Computed properties of Hf2Pt2Co2ZnGa (P-4m2)

Hf2Pt2Co2ZnGa was built from Hf2Ir2Co2ZnGa (P-4m2) by replacing Ir by Pt.

Method
We optimised the atoms and lattice with plane-wave PBEsol in VASP, keeping the symmetry. For comparison we relaxed it with the machine-learned potential SevenNet-0.

Computing times, on virtual CPUs of a shared Intel Xeon server
Method | k-points | One run
PBEsol (VASP) | 9×9×7 | not given
MS-B86bl (VASP) | 9×9×7 | not given
SCAN (GPAW) | 9×9×7 | 5.5 min on 8 CPUs
SevenNet-0 | n/a | under 1 s on 1 CPU
PBEsol+DMFT (w2dynamics) | 8×8×6 | not given
One run is the wall time to compute the 8-atom cell from scratch, at fixed geometry with those k-points, plus any analysis of its bands, orbitals and charges, which differs between methods. DMFT's k-points and times are for primitive cells, which can have fewer atoms, and one run covers its bands and all the iterations of its loop.

The anisotropy is the energy with the spins across an axis, as a mean over such directions, less that with them along it. Here that axis is the crystal's main axis of symmetry. It is the spin-orbit part alone, with no dipolar or shape energy, for a perfectly ordered crystal at 0 K, from the magnetic force theorem on a finer k-mesh than the one listed (in the first method, 15×15×11). In tests on 17 metals, PBEsol gave the measured sign for 16, but came within a factor of two for only 10. Bulk Hf2Pt2Co2ZnGa was computed with parallel spins. At its relaxed geometry under PBEsol, the lower of two antiparallel starts ends within 15 meV per magnetic atom, so the true order is left open.

Structure
{"space_group": "P-4m2 (No. 115)", "abc_angstrom": [4.396, 4.396, 6.104], "angles": [90, 90, 90], "sites": [["Co", "2g", 0, 0.5, 0.2517], ["Zn", "1b", 0.5, 0.5, 0], ["Ga", "1d", 0, 0, 0.5], ["Hf", "1a", 0, 0, 0], ["Hf", "1c", 0.5, 0.5, 0.5], ["Pt", "2g", 0.5, 0, 0.2501]]}

Stability
At 0 K, SevenNet-0 finds it unstable, with imaginary vibration at the zone centre (down to 47i cm⁻¹).

Properties
Formation energy (eV/atom): PBEsol gives −0.628, SevenNet-0 gives −0.645
Spin moment per atom (μB): PBEsol gives 0.28
Volume per atom (Å³): PBEsol gives 14.75, SevenNet-0 gives 15.35
Magnetocrystalline anisotropy (positive for an easy axis), in meV/atom: PBEsol gives 0.084

It has no band gap in PBEsol. With levels on about a quarter more k-points along each axis than its usual fine mesh, PBEsol gives a magnetocrystalline anisotropy (positive for an easy axis) of 0.069 meV/atom. Dynamical mean-field theory (PBEsol+DMFT in w2dynamics; U = 7.3 eV and J = 0.88 eV on Co d) describes the paramagnet at 600 K. Such results depend on U and J. The paramagnet is a metal whose quasiparticles are damped, so its mass enhancement is rough. It has a mass enhancement of 2.8 and unscreened d moments of up to 0.9 μB.